HfW2CN2 (P3m1)

This crystal was modelled from HfNb2CN2 (P3m1; itself made from NbN by substitution) by replacing Nb by W.

Method
The geometry is from r2SCAN (VASP, 520 eV cutoff) under symmetry constraints. Values from PBEsol (VASP) and the machine-learned potential SevenNet-0 follow a separate relaxation.

Computing times, on virtual CPUs of a shared Intel Xeon server
Method | k-points | One run
r2SCAN (VASP) | 14×14×5 | not given
r2SCAN (GPAW) | 14×14×5 | 3.4 min on 8 CPUs
PBEsol (VASP) | 14×14×5 | not given
r2SCAN+rVV10 (VASP) | 14×14×5 | not given
SevenNet-0 | n/a | under 1 s on 1 CPU
One run is the wall time to compute the 6-atom cell from scratch, at fixed geometry with those k-points, plus any analysis of its bands, orbitals and charges, which differs between methods.

A machine-learned potential finds that this structure, once disturbed, distorts and gains at least 81 meV per atom. The formation energy's elemental references include diamond-cubic C. The density of states is a broadened average over interpolated bands, and can be 20% or more from the value at the Fermi level itself.

Structure
The crystal is trigonal (P3m1). Its primitive cell in extended XYZ format, in Å:
6
Lattice="3.0661 0 0 -1.5331 2.6553 0 0 0 7.952" pbc="T T T"
C 1.533 0.885 2.609
N 0 0 7.906
N 0 1.77 5.313
W 0 1.77 1.454
W 1.533 0.885 6.608
Hf 0 0 3.942

Properties
Formation energy (eV/atom): r2SCAN gives −0.461, PBEsol gives −0.526, SevenNet-0 gives −0.427
Volume per atom (Å³): r2SCAN gives 10.79, PBEsol gives 10.60, SevenNet-0 gives 10.98
Density of states at E_F (states/eV per atom): r2SCAN gives 0.42, PBEsol gives 0.43

It has no band gap in r2SCAN, and the states at the Fermi level are mainly W d.

Stability
At 0 K, SevenNet-0 finds it unstable, with imaginary vibration at the zone centre (down to 53i cm⁻¹).